Relaxed structures from a DFT study of interstitial N in Si (Fd-3m)

They can include metastable forms and reference structures, such as a clean host or a free molecule. Learned potentials proposed many of the starting structures, and made any amorphous part.

A periodic cell (NSi128, charge -1), relaxed in r2SCAN:
129
Lattice="10.8887 -10.8887 0 10.8887 0 10.8887 0 -10.8887 10.8887" pbc="T T T"
Si 4.705 -3.347 2.026
Si 2.025 -0.665 2.015
Si 7.348 -5.989 2.053
Si 9.973 -8.622 2.181
Si 11.557 -12.908 3.388
Si 6.088 -7.447 3.408
Si 3.378 -4.736 3.397
Si 8.809 -10.18 3.463
Si 10.197 -11.559 4.767
Si 7.451 -8.817 4.772
Si 12.918 -8.838 4.764
Si 4.727 -6.1 4.771
Si 10.177 -6.097 4.767
Si 2.015 -3.383 4.763
Si 7.46 -3.368 4.77
Si 4.744 -0.657 4.763
Si 11.56 -15.65 6.128
Si 8.852 -12.935 6.121
Si 14.278 -12.919 6.123
Si 6.125 -10.199 6.092
Si 11.562 -10.202 6.126
Si 3.377 -7.47 6.128
Si 8.828 -7.468 6.127
Si 6.105 -4.745 6.126
Si 4.791 -8.84 7.425
Si 10.198 -3.436 7.421
Si 10.195 -14.299 7.494
Si 7.482 -11.562 7.461
Si 12.921 -11.561 7.491
Si 10.196 -8.837 7.477
Si 15.658 -8.836 7.493
Si 2.006 -6.132 7.509
Si 7.469 -6.109 7.488
Si 12.921 -6.123 7.46
Si 4.749 -3.388 7.493
Si 7.493 -0.646 7.508
Si 3.486 -10.235 8.738
Si 14.275 -15.652 8.846
Si 6.134 -12.935 8.824
Si 11.561 -12.932 8.847
Si 17.012 -12.915 8.846
Si 8.838 -10.205 8.834
Si 14.291 -10.202 8.847
Si 6.108 -7.481 8.833
Si 11.564 -7.479 8.834
Si 8.841 -4.749 8.833
Si 11.57 -18.41 8.89
Si 8.859 -15.676 8.864
Si 2.174 -8.904 10.091
Si 10.268 -0.818 10.084
Si 7.481 -14.293 10.195
Si 12.917 -14.294 10.215
Si 4.773 -11.576 10.179
Si 10.197 -11.566 10.201
Si 15.655 -11.557 10.215
Si 7.476 -8.841 10.192
Si 12.925 -8.838 10.201
Si 4.749 -6.127 10.208
Si 10.201 -6.117 10.192
Si 15.652 -6.122 10.194
Si 7.489 -3.386 10.208
Si 12.935 -3.415 10.178
Si 10.185 -17.049 10.255
Si 18.41 -8.825 10.255
Si 11.715 -21.247 11.281
Si 14.28 -18.401 11.55
Si 3.372 -12.901 11.541
Si 19.764 -12.917 11.549
N 10.551 -20.122 11.647
Si 11.553 -15.662 11.571
Si 17.014 -15.651 11.551
Si 6.039 -15.569 11.554
Si 8.834 -12.928 11.562
Si 14.288 -12.928 11.563
Si 6.117 -10.206 11.552
Si 11.561 -10.202 11.559
Si 17.022 -10.192 11.572
Si 8.841 -7.481 11.554
Si 14.287 -7.475 11.562
Si 11.566 -4.758 11.552
Si 8.697 -18.225 11.652
Si 12.904 -17.046 12.919
Si 10.193 -14.29 12.925
Si 15.654 -14.294 12.917
Si 7.473 -11.563 12.922
Si 12.924 -11.564 12.921
Si 18.408 -11.543 12.919
Si 4.758 -8.85 12.921
Si 10.2 -8.841 12.921
Si 15.65 -8.833 12.925
Si 7.483 -6.123 12.92
Si 12.922 -6.114 12.922
Si 10.21 -3.398 12.921
Si 14.269 -21.087 14.277
Si 17.013 -18.379 14.28
Si 11.539 -18.344 14.343
Si 14.289 -15.678 14.256
Si 19.739 -15.653 14.28
Si 8.808 -15.618 14.295
Si 6.095 -12.908 14.284
Si 11.561 -12.93 14.278
Si 17.038 -12.928 14.256
Si 8.841 -10.206 14.283
Si 14.29 -10.201 14.279
Si 11.565 -7.482 14.283
Si 15.651 -17.02 15.641
Si 12.931 -14.309 15.616
Si 18.378 -14.291 15.641
Si 10.204 -11.567 15.645
Si 15.668 -11.572 15.616
Si 12.926 -8.845 15.645
Si 7.485 -8.844 15.652
Si 10.203 -6.126 15.651
Si 17.01 -21.09 17.016
Si 14.294 -18.382 17.008
Si 19.744 -18.385 17.02
Si 11.558 -15.659 16.977
Si 17.022 -15.663 17.001
Si 8.83 -12.907 17.016
Si 14.309 -12.949 16.963
Si 11.568 -10.209 17.006
Si 12.953 -11.594 18.321
Si 18.38 -17.021 18.378
Si 15.658 -14.299 18.352
Si 10.216 -8.857 18.388
Si 11.595 -13.021 19.621
Si 14.294 -15.664 19.712
Si 19.771 -21.1 19.779
Si 17.035 -18.389 19.752

A periodic cell (NSi128, charge -1), relaxed in r2SCAN:
129
Lattice="10.8887 -10.8887 0 10.8887 0 10.8887 0 -10.8887 10.8887" pbc="T T T"
Si 10.197 -8.831 2.042
Si 7.48 -6.114 2.041
Si 4.75 -3.377 2.037
Si 2.027 -0.657 2.037
Si 11.542 -12.901 3.398
Si 8.83 -10.189 3.404
Si 6.122 -7.468 3.412
Si 3.405 -4.73 3.423
Si 7.445 -3.332 4.664
Si 10.196 -11.536 4.772
Si 7.484 -8.826 4.778
Si 12.906 -8.813 4.765
Si 4.756 -6.098 4.752
Si 10.185 -6.106 4.778
Si 2.014 -3.362 4.76
Si 4.729 -0.633 4.751
Si 5.93 -4.497 5.984
Si 11.569 -15.633 6.13
Si 8.845 -12.912 6.131
Si 14.164 -12.79 6.106
Si 6.129 -10.201 6.132
Si 11.527 -10.147 6.138
Si 3.425 -7.466 6.139
Si 8.845 -7.48 6.15
N 6.763 -4.924 7.352
Si 4.611 -3.253 7.404
Si 10.209 -14.272 7.493
Si 7.489 -11.556 7.501
Si 12.861 -11.479 7.5
Si 4.779 -8.844 7.501
Si 10.196 -8.816 7.514
Si 15.646 -8.838 7.491
Si 2.045 -6.109 7.485
Si 12.927 -6.116 7.501
Si 10.183 -3.441 7.508
Si 7.469 -0.692 7.481
Si 7.668 -6.253 7.761
Si 11.567 -18.361 8.841
Si 14.317 -15.625 8.801
Si 16.997 -12.972 8.802
Si 3.398 -10.197 8.846
Si 8.845 -15.635 8.852
Si 6.122 -12.914 8.859
Si 11.574 -12.915 8.855
Si 8.857 -10.207 8.87
Si 14.299 -10.204 8.863
Si 6.167 -7.586 8.925
Si 11.592 -7.486 8.881
Si 9.001 -4.835 8.996
Si 10.209 -17.001 10.208
Si 7.486 -14.275 10.219
Si 12.953 -14.291 10.192
Si 10.216 -11.57 10.228
Si 15.677 -11.589 10.193
Si 4.764 -11.545 10.219
Si 2.039 -8.83 10.206
Si 12.952 -8.847 10.234
Si 18.371 -8.845 10.207
Si 4.797 -6.115 10.164
Si 15.65 -6.114 10.221
Si 7.499 -3.439 10.165
Si 12.92 -3.39 10.219
Si 10.194 -0.679 10.206
Si 7.513 -8.892 10.284
Si 10.328 -6.145 10.342
Si 14.296 -18.333 11.54
Si 19.707 -12.937 11.549
Si 11.554 -21.08 11.56
Si 8.839 -18.362 11.564
Si 17.027 -15.653 11.555
Si 6.119 -15.634 11.576
Si 11.576 -15.633 11.558
Si 3.391 -12.908 11.564
Si 8.843 -12.916 11.589
Si 14.303 -12.928 11.566
Si 6.123 -10.202 11.603
Si 11.581 -10.208 11.59
Si 17.008 -10.209 11.566
Si 8.878 -7.498 11.618
Si 14.299 -7.472 11.597
Si 11.629 -4.747 11.65
Si 12.928 -16.998 12.924
Si 10.213 -14.289 12.933
Si 15.665 -14.295 12.923
Si 12.942 -11.574 12.943
Si 18.374 -11.564 12.927
Si 7.482 -11.537 12.937
Si 4.75 -8.81 12.92
Si 15.665 -8.843 12.941
Si 7.491 -6.118 12.935
Si 10.194 -3.382 12.93
Si 10.23 -8.858 12.977
Si 12.963 -6.107 12.984
Si 6.095 -12.859 14.249
Si 14.267 -21.051 14.278
Si 17.014 -18.363 14.295
Si 11.548 -18.341 14.289
Si 8.834 -15.634 14.285
Si 14.293 -15.643 14.29
Si 19.738 -15.643 14.297
Si 11.569 -12.929 14.303
Si 17.014 -12.925 14.292
Si 8.855 -10.216 14.325
Si 14.298 -10.202 14.302
Si 11.59 -7.48 14.325
Si 15.651 -17.003 15.658
Si 12.931 -14.292 15.662
Si 18.376 -14.281 15.659
Si 10.201 -11.595 15.689
Si 15.658 -11.566 15.662
Si 7.481 -8.84 15.661
Si 12.949 -8.845 15.684
Si 10.21 -6.113 15.664
Si 17.004 -21.09 17.016
Si 14.284 -18.361 17.021
Si 19.732 -18.365 17.021
Si 11.564 -15.649 17.024
Si 17.01 -15.639 17.021
Si 8.811 -12.97 17.019
Si 14.289 -12.924 17.022
Si 11.568 -10.211 17.025
Si 18.372 -17.001 18.383
Si 15.65 -14.281 18.388
Si 12.923 -11.572 18.39
Si 10.203 -8.844 18.38
Si 19.721 -21.101 19.727
Si 17.008 -18.365 19.741
Si 11.546 -12.938 19.731
Si 14.286 -15.641 19.75

A periodic cell (NSi54, charge -1), relaxed in r2SCAN:
55
Lattice="8.1665 -8.1665 0 8.1665 0 8.1665 0 -8.1665 8.1665" pbc="T T T"
Si 7.535 -6.096 2.037
Si 2.019 -0.7 2.032
Si 4.745 -3.427 2.055
Si 8.83 -10.233 3.402
Si 6.18 -7.462 3.403
Si 3.378 -4.798 3.412
Si 7.498 -8.856 4.773
Si 4.727 -6.19 4.756
Si 10.197 -6.138 4.779
Si 7.438 -3.455 4.799
Si 2.016 -3.431 4.766
Si 4.725 -0.708 4.777
Si 3.322 -7.639 6.005
Si 8.815 -12.966 6.122
Si 11.536 -10.241 6.147
Si 6.056 -4.812 6.148
Si 6.171 -10.225 6.172
Si 8.849 -7.502 6.158
Si 2.032 -6.229 7.383
Si 7.528 -11.575 7.526
Si 4.722 -8.886 7.45
Si 10.197 -8.872 7.519
Si 7.446 -6.158 7.496
Si 12.894 -6.133 7.523
Si 4.687 -3.467 7.518
Si 10.17 -3.427 7.5
Si 7.431 -0.694 7.497
Si 8.831 -15.673 8.829
Si 11.394 -12.987 8.827
Si 14.295 -10.253 8.808
Si 6.043 -7.503 8.844
Si 6.128 -12.935 8.862
Si 3.383 -10.239 8.852
Si 8.842 -10.204 8.907
Si 11.566 -7.529 8.899
Si 8.83 -4.813 8.864
Si 7.419 -8.845 10.21
Si 13.077 -8.828 10.158
Si 10.172 -6.178 10.244
Si 4.672 -6.122 10.175
Si 7.468 -3.43 10.201
Si 10.196 -11.48 10.311
Si 11.932 -10.42 11.338
Si 14.222 -12.936 11.545
Si 11.54 -15.674 11.579
Si 8.872 -12.919 11.597
Si 6.101 -10.234 11.598
N 10.323 -9.882 11.605
Si 8.683 -7.423 11.598
Si 9.897 -8.88 12.906
Si 7.372 -6.079 12.931
Si 12.995 -11.595 12.995
Si 14.236 -15.66 14.31
Si 11.553 -12.934 14.309
Si 8.743 -10.251 14.369

A periodic cell (NSi54, charge +1), relaxed in HSE06:
55
Lattice="8.1665 -8.1665 0 8.1665 0 8.1665 0 -8.1665 8.1665" pbc="T T T"
N 8.844 -7.49 1.726
Si 4.764 -3.403 1.987
Si 7.657 -6.296 2.28
Si 1.867 -0.513 2.28
Si 3.41 -4.757 3.354
Si 8.781 -10.233 3.467
Si 6.102 -7.551 3.467
Si 4.783 -6.093 4.71
Si 2.073 -3.386 4.711
Si 7.459 -3.417 4.709
Si 4.749 -0.71 4.709
Si 7.445 -8.889 4.857
Si 10.247 -6.087 4.858
Si 8.831 -12.888 6.017
Si 3.446 -7.499 6.018
Si 11.57 -10.207 6.111
Si 8.846 -7.488 6.144
Si 6.128 -4.763 6.111
Si 6.084 -10.248 6.209
Si 2.165 -6 7.27
Si 7.371 -0.8 7.269
Si 7.507 -11.615 7.495
Si 10.215 -8.856 7.475
Si 4.719 -8.825 7.495
Si 7.48 -6.117 7.475
Si 12.977 -6.148 7.493
Si 4.767 -3.4 7.459
Si 10.188 -3.357 7.493
Si 8.854 -15.649 8.192
Si 11.574 -12.927 8.841
Si 8.855 -10.221 8.834
Si 14.292 -10.208 8.842
Si 6.114 -7.478 8.833
Si 11.581 -7.496 8.833
Si 8.839 -4.752 8.833
Si 6.255 -13.062 8.883
Si 3.271 -10.078 8.882
Si 10.209 -11.577 10.192
Si 7.482 -8.852 10.164
Si 12.938 -8.847 10.192
Si 4.757 -6.126 10.192
Si 10.215 -6.118 10.163
Si 7.486 -3.397 10.192
Si 14.272 -12.913 11.549
Si 6.118 -10.216 11.518
Si 11.588 -10.227 11.549
Si 8.849 -7.485 11.51
Si 11.589 -15.59 11.632
Si 8.913 -12.911 11.633
Si 12.93 -11.57 12.941
Si 10.211 -8.845 12.855
Si 7.487 -6.125 12.855
Si 14.251 -15.638 14.183
Si 8.866 -10.249 14.182
Si 11.608 -12.894 14.374

A periodic cell (NSi54, net moment 1 μB), relaxed in HSE06:
55
Lattice="8.1665 -8.1665 0 8.1665 0 8.1665 0 -8.1665 8.1665" pbc="T T T"
N 8.819 -7.45 1.719
Si 4.771 -3.405 1.949
Si 7.634 -6.271 2.243
Si 1.841 -0.484 2.261
Si 3.417 -4.739 3.344
Si 8.786 -10.226 3.463
Si 6.108 -7.529 3.457
Si 4.779 -6.091 4.697
Si 2.064 -3.391 4.718
Si 7.457 -3.412 4.7
Si 4.754 -0.701 4.719
Si 7.434 -8.884 4.847
Si 10.245 -6.073 4.851
Si 8.825 -12.888 6.045
Si 3.458 -7.478 6.01
Si 11.564 -10.202 6.114
Si 8.843 -7.484 6.135
Si 6.129 -4.766 6.104
Si 6.072 -10.239 6.211
Si 2.136 -6.044 7.265
Si 7.405 -0.775 7.268
Si 7.485 -11.612 7.504
Si 4.698 -8.824 7.501
Si 10.208 -8.849 7.481
Si 7.48 -6.118 7.479
Si 12.976 -6.125 7.506
Si 4.764 -3.405 7.456
Si 10.186 -3.331 7.504
Si 0.965 -7.769 8.224
Si 11.559 -12.946 8.814
Si 8.85 -10.225 8.838
Si 14.303 -10.199 8.816
Si 6.106 -7.479 8.835
Si 11.583 -7.489 8.836
Si 8.842 -4.745 8.834
Si 6.255 -13.058 8.918
Si 3.247 -10.049 8.918
Si 10.209 -11.59 10.189
Si 7.476 -8.852 10.168
Si 12.948 -8.846 10.188
Si 4.747 -6.122 10.191
Si 10.215 -6.113 10.169
Si 7.48 -3.389 10.189
Si 14.272 -12.913 11.55
Si 6.103 -10.221 11.511
Si 11.584 -10.224 11.542
Si 8.845 -7.484 11.515
Si 11.581 -15.594 11.633
Si 8.89 -12.915 11.627
Si 12.925 -11.567 12.937
Si 10.211 -8.844 12.863
Si 7.484 -6.122 12.869
Si 14.25 -15.631 14.211
Si 8.845 -10.257 14.18
Si 11.599 -12.88 14.383

A periodic cell (NSi54, charge -1), relaxed in HSE06:
55
Lattice="8.1665 -8.1665 0 8.1665 0 8.1665 0 -8.1665 8.1665" pbc="T T T"
Si 7.503 -6.121 2.01
Si 4.776 -3.384 2.022
Si 2.044 -0.673 2.017
Si 8.824 -10.218 3.357
Si 6.142 -7.482 3.384
Si 3.485 -4.725 3.477
Si 7.484 -3.349 4.649
Si 7.504 -8.838 4.739
Si 10.21 -6.1 4.732
Si 2.043 -3.355 4.748
Si 4.742 -0.634 4.728
Si 4.819 -6.122 4.772
Si 5.965 -4.492 5.984
Si 8.865 -12.914 6.108
Si 6.136 -10.198 6.107
Si 11.445 -10.045 6.116
Si 3.429 -7.482 6.117
Si 8.807 -7.416 6.11
N 6.758 -4.836 7.39
Si 4.635 -3.249 7.383
Si 7.504 -11.552 7.466
Si 4.782 -8.85 7.482
Si 10.141 -8.726 7.498
Si 2.059 -6.115 7.46
Si 12.942 -6.116 7.469
Si 10.204 -3.441 7.482
Si 7.486 -0.691 7.454
Si 7.639 -6.2 7.73
Si 8.853 -15.653 8.812
Si 6.138 -12.916 8.833
Si 11.616 -12.903 8.777
Si 14.298 -10.256 8.787
Si 3.394 -10.214 8.825
Si 8.867 -10.197 8.844
Si 6.167 -7.564 8.891
Si 11.608 -7.473 8.873
Si 9.011 -4.832 8.969
Si 4.807 -6.108 10.142
Si 7.513 -3.448 10.135
Si 10.256 -11.569 10.16
Si 7.522 -8.863 10.233
Si 12.984 -8.868 10.17
Si 10.355 -6.117 10.325
Si 11.577 -15.601 11.516
Si 8.865 -12.905 11.521
Si 14.318 -12.929 11.542
Si 6.119 -10.159 11.539
Si 11.593 -10.199 11.551
Si 8.891 -7.486 11.587
Si 12.953 -11.568 12.899
Si 10.225 -8.87 12.943
Si 7.504 -6.118 12.913
Si 14.298 -15.644 14.274
Si 11.585 -12.922 14.274
Si 8.835 -10.245 14.278

A periodic cell (NSi54, charge -3), relaxed in HSE06:
55
Lattice="8.1665 -8.1665 0 8.1665 0 8.1665 0 -8.1665 8.1665" pbc="T T T"
Si 7.5 -6.143 2.016
Si 4.746 -3.391 2.017
Si 2.165 -0.558 2.159
Si 8.845 -10.211 3.302
Si 6.126 -7.488 3.405
Si 3.4 -4.764 3.405
Si 7.509 -8.868 4.733
Si 2.02 -3.381 4.734
Si 4.762 -6.127 4.77
Si 10.1 -6.119 4.755
Si 7.507 -3.384 4.776
Si 4.771 -0.792 4.753
Si 8.885 -12.928 6.13
Si 6.128 -10.17 6.13
Si 11.567 -10.244 6.128
Si 3.394 -7.496 6.135
Si 8.812 -7.488 6.127
Si 6.131 -4.758 6.134
Si 10.3 -3.492 7.392
Si 7.393 -0.589 7.391
Si 7.478 -11.578 7.47
Si 4.741 -8.875 7.503
Si 10.218 -8.838 7.468
Si 2.014 -6.149 7.503
Si 7.514 -6.102 7.501
Si 4.787 -3.376 7.501
Si 12.931 -6.123 7.563
Si 11.563 -12.925 8.799
Si 8.848 -10.208 8.844
Si 6.13 -7.493 8.799
Si 8.847 -15.741 8.866
Si 6.125 -12.931 8.874
Si 3.317 -10.208 8.868
Si 14.379 -10.212 8.866
Si 11.569 -7.486 8.872
Si 8.843 -4.676 8.865
Si 4.764 -6.125 10.07
Si 10.216 -11.577 10.207
Si 12.949 -8.86 10.181
Si 7.479 -8.84 10.208
Si 10.194 -6.106 10.181
Si 7.355 -3.533 10.33
Si 8.804 -12.925 11.565
Si 6.132 -10.254 11.564
Si 11.562 -10.163 11.564
Si 8.89 -7.493 11.566
Si 11.823 -15.4 11.811
Si 14.028 -13.194 11.825
N 12.929 -14.294 12.941
Si 12.925 -11.453 12.923
Si 10.185 -8.869 12.944
Si 7.602 -6.129 12.924
Si 14.079 -15.439 14.066
Si 11.781 -13.138 14.07
Si 8.844 -10.211 14.374

A periodic cell (NSi54, charge -2, net moment 1 μB), relaxed in HSE06:
55
Lattice="8.1665 -8.1665 0 8.1665 0 8.1665 0 -8.1665 8.1665" pbc="T T T"
Si 7.502 -6.146 2.024
Si 4.745 -3.39 2.024
Si 2.151 -0.573 2.152
Si 8.846 -10.21 3.317
Si 6.126 -7.489 3.406
Si 3.399 -4.763 3.406
Si 7.507 -8.865 4.735
Si 10.094 -6.121 4.749
Si 2.023 -3.384 4.736
Si 4.769 -0.797 4.749
Si 4.762 -6.126 4.765
Si 7.491 -3.4 4.76
Si 8.881 -12.925 6.13
Si 6.133 -10.173 6.13
Si 11.562 -10.24 6.13
Si 3.399 -7.491 6.134
Si 8.816 -7.492 6.129
Si 6.126 -4.762 6.133
Si 10.258 -3.455 7.427
Si 7.432 -0.631 7.425
Si 7.479 -11.577 7.47
Si 4.749 -8.866 7.495
Si 10.215 -8.84 7.47
Si 2.023 -6.141 7.495
Si 7.504 -6.11 7.494
Si 4.778 -3.385 7.494
Si 12.93 -6.126 7.632
Si 11.565 -12.928 8.809
Si 8.847 -10.209 8.843
Si 6.127 -7.491 8.809
Si 8.858 -15.72 8.862
Si 6.14 -12.917 8.892
Si 3.339 -10.199 8.862
Si 14.355 -10.223 8.862
Si 11.553 -7.502 8.893
Si 8.831 -4.698 8.864
Si 4.764 -6.125 10.097
Si 10.214 -11.576 10.203
Si 12.95 -8.862 10.19
Si 7.48 -8.842 10.203
Si 10.191 -6.105 10.19
Si 7.37 -3.515 10.325
Si 8.809 -12.924 11.558
Si 6.133 -10.249 11.557
Si 11.559 -10.168 11.557
Si 8.885 -7.496 11.558
Si 11.782 -15.442 11.785
Si 14.073 -13.148 11.796
Si 12.927 -11.445 12.916
Si 10.202 -8.852 12.928
Si 7.607 -6.128 12.916
N 12.933 -14.288 12.994
Si 14.038 -15.396 14.038
Si 11.829 -13.182 14.038
Si 8.845 -10.21 14.313

A periodic cell (NSi54, charge +1), relaxed in DD-RSH-CAM:
55
Lattice="8.1665 -8.1665 0 8.1665 0 8.1665 0 -8.1665 8.1665" pbc="T T T"
N 8.844 -7.49 1.727
Si 4.763 -3.403 1.981
Si 7.661 -6.3 2.282
Si 1.864 -0.509 2.283
Si 3.412 -4.756 3.352
Si 8.779 -10.234 3.467
Si 6.101 -7.552 3.466
Si 4.783 -6.092 4.708
Si 2.074 -3.386 4.709
Si 7.457 -3.416 4.708
Si 4.749 -0.711 4.707
Si 7.444 -8.89 4.857
Si 10.248 -6.086 4.859
Si 8.831 -12.887 6.017
Si 3.447 -7.499 6.017
Si 11.569 -10.206 6.111
Si 8.846 -7.488 6.143
Si 6.129 -4.764 6.111
Si 6.084 -10.249 6.211
Si 2.165 -5.999 7.269
Si 7.371 -0.8 7.269
Si 7.506 -11.617 7.497
Si 10.215 -8.855 7.475
Si 4.717 -8.826 7.496
Si 7.48 -6.118 7.475
Si 12.979 -6.147 7.495
Si 4.767 -3.4 7.458
Si 10.189 -3.355 7.494
Si 8.854 -15.648 8.195
Si 11.574 -12.927 8.841
Si 8.854 -10.221 8.834
Si 14.292 -10.208 8.842
Si 6.114 -7.479 8.833
Si 11.581 -7.495 8.832
Si 8.84 -4.752 8.832
Si 6.259 -13.066 8.888
Si 3.267 -10.074 8.887
Si 10.209 -11.576 10.191
Si 7.482 -8.851 10.164
Si 12.937 -8.847 10.191
Si 4.758 -6.126 10.191
Si 10.215 -6.118 10.162
Si 7.485 -3.398 10.191
Si 14.271 -12.913 11.55
Si 6.117 -10.217 11.515
Si 11.588 -10.228 11.55
Si 8.849 -7.485 11.51
Si 11.589 -15.588 11.632
Si 8.915 -12.91 11.632
Si 12.93 -11.57 12.941
Si 10.211 -8.844 12.855
Si 7.488 -6.125 12.855
Si 14.25 -15.638 14.182
Si 8.866 -10.25 14.182
Si 11.609 -12.893 14.376

A periodic cell (NSi54, net moment 1 μB), relaxed in DD-RSH-CAM:
55
Lattice="8.1665 -8.1665 0 8.1665 0 8.1665 0 -8.1665 8.1665" pbc="T T T"
N 8.821 -7.451 1.719
Si 4.77 -3.404 1.943
Si 7.638 -6.275 2.243
Si 1.838 -0.482 2.265
Si 3.419 -4.737 3.341
Si 8.784 -10.228 3.463
Si 6.108 -7.53 3.456
Si 4.78 -6.09 4.695
Si 2.065 -3.392 4.718
Si 7.457 -3.412 4.698
Si 4.755 -0.702 4.718
Si 7.433 -8.886 4.848
Si 10.246 -6.072 4.852
Si 8.822 -12.887 6.045
Si 3.459 -7.479 6.01
Si 11.563 -10.202 6.114
Si 8.843 -7.485 6.134
Si 6.13 -4.766 6.104
Si 6.072 -10.24 6.214
Si 2.136 -6.043 7.264
Si 7.404 -0.775 7.268
Si 7.483 -11.614 7.507
Si 4.696 -8.825 7.501
Si 10.207 -8.848 7.481
Si 7.48 -6.118 7.479
Si 12.978 -6.123 7.508
Si 4.764 -3.405 7.455
Si 10.188 -3.329 7.505
Si 0.964 -7.768 8.226
Si 11.559 -12.946 8.815
Si 8.849 -10.225 8.838
Si 14.302 -10.199 8.816
Si 6.106 -7.481 8.834
Si 11.583 -7.488 8.835
Si 8.843 -4.745 8.833
Si 6.257 -13.061 8.924
Si 3.242 -10.043 8.921
Si 10.208 -11.589 10.188
Si 7.476 -8.852 10.168
Si 12.947 -8.845 10.187
Si 4.748 -6.122 10.19
Si 10.215 -6.113 10.168
Si 7.48 -3.39 10.188
Si 6.101 -10.222 11.509
Si 11.585 -10.224 11.542
Si 8.846 -7.484 11.515
Si 11.583 -15.593 11.633
Si 8.892 -12.916 11.626
Si 14.272 -12.913 11.55
Si 12.925 -11.567 12.938
Si 10.211 -8.844 12.862
Si 7.484 -6.122 12.868
Si 14.249 -15.629 14.211
Si 8.846 -10.258 14.179
Si 11.6 -12.879 14.385

A periodic cell (NSi54, charge -1), relaxed in DD-RSH-CAM:
55
Lattice="8.1665 -8.1665 0 8.1665 0 8.1665 0 -8.1665 8.1665" pbc="T T T"
Si 7.503 -6.121 2.008
Si 4.775 -3.384 2.021
Si 2.044 -0.674 2.016
Si 8.825 -10.22 3.357
Si 6.144 -7.484 3.384
Si 3.489 -4.723 3.482
Si 7.486 -3.352 4.648
Si 7.506 -8.84 4.738
Si 10.21 -6.099 4.73
Si 2.044 -3.354 4.75
Si 4.743 -0.635 4.728
Si 4.825 -6.124 4.774
Si 5.972 -4.496 5.988
Si 8.865 -12.914 6.109
Si 6.135 -10.198 6.107
Si 11.442 -10.04 6.118
Si 3.429 -7.483 6.117
Si 8.801 -7.41 6.109
N 6.755 -4.83 7.393
Si 4.632 -3.248 7.384
Si 7.504 -11.551 7.465
Si 4.781 -8.851 7.482
Si 10.136 -8.72 7.499
Si 2.059 -6.116 7.46
Si 12.942 -6.115 7.469
Si 10.203 -3.442 7.482
Si 7.486 -0.693 7.452
Si 7.629 -6.19 7.724
Si 8.852 -15.655 8.812
Si 6.139 -12.915 8.833
Si 11.617 -12.905 8.777
Si 14.298 -10.258 8.787
Si 3.393 -10.216 8.825
Si 8.868 -10.198 8.845
Si 6.166 -7.563 8.889
Si 11.609 -7.473 8.874
Si 9.013 -4.832 8.97
Si 4.806 -6.109 10.142
Si 7.514 -3.449 10.133
Si 10.258 -11.569 10.159
Si 7.522 -8.863 10.232
Si 12.984 -8.87 10.17
Si 10.358 -6.116 10.329
Si 11.577 -15.602 11.517
Si 8.866 -12.906 11.52
Si 14.319 -12.93 11.541
Si 6.118 -10.159 11.539
Si 11.592 -10.199 11.552
Si 8.89 -7.485 11.587
Si 12.954 -11.57 12.897
Si 10.224 -8.87 12.942
Si 7.505 -6.118 12.913
Si 14.298 -15.645 14.275
Si 11.584 -12.922 14.274
Si 8.836 -10.247 14.277

A periodic cell (NSi54, charge -3), relaxed in DD-RSH-CAM:
55
Lattice="8.1665 -8.1665 0 8.1665 0 8.1665 0 -8.1665 8.1665" pbc="T T T"
Si 7.501 -6.145 2.015
Si 4.745 -3.391 2.016
Si 2.172 -0.552 2.164
Si 8.845 -10.211 3.296
Si 6.125 -7.487 3.405
Si 3.401 -4.765 3.406
Si 7.51 -8.869 4.73
Si 2.019 -3.38 4.731
Si 4.762 -6.127 4.771
Si 10.097 -6.12 4.755
Si 7.508 -3.383 4.777
Si 4.77 -0.795 4.753
Si 8.887 -12.927 6.131
Si 6.129 -10.169 6.131
Si 11.565 -10.245 6.129
Si 3.393 -7.496 6.136
Si 8.811 -7.49 6.128
Si 6.131 -4.758 6.135
Si 10.304 -3.496 7.388
Si 7.389 -0.586 7.386
Si 7.478 -11.577 7.469
Si 4.739 -8.876 7.504
Si 10.217 -8.838 7.468
Si 2.013 -6.151 7.504
Si 7.515 -6.1 7.502
Si 4.788 -3.374 7.502
Si 12.931 -6.124 7.565
Si 11.562 -12.925 8.797
Si 8.847 -10.208 8.845
Si 6.13 -7.493 8.797
Si 8.847 -15.744 8.868
Si 6.126 -12.93 8.874
Si 3.314 -10.209 8.87
Si 14.382 -10.212 8.867
Si 11.568 -7.487 8.873
Si 8.843 -4.672 8.867
Si 4.764 -6.124 10.067
Si 10.216 -11.577 10.207
Si 12.95 -8.86 10.18
Si 7.478 -8.84 10.208
Si 10.193 -6.105 10.18
Si 7.349 -3.539 10.336
Si 8.803 -12.925 11.565
Si 6.132 -10.255 11.564
Si 11.561 -10.162 11.564
Si 8.891 -7.493 11.565
Si 11.827 -15.396 11.815
Si 14.024 -13.198 11.829
N 12.929 -14.294 12.942
Si 12.926 -11.45 12.922
Si 10.184 -8.869 12.944
Si 7.604 -6.128 12.924
Si 14.076 -15.435 14.062
Si 11.784 -13.141 14.066
Si 8.844 -10.211 14.376
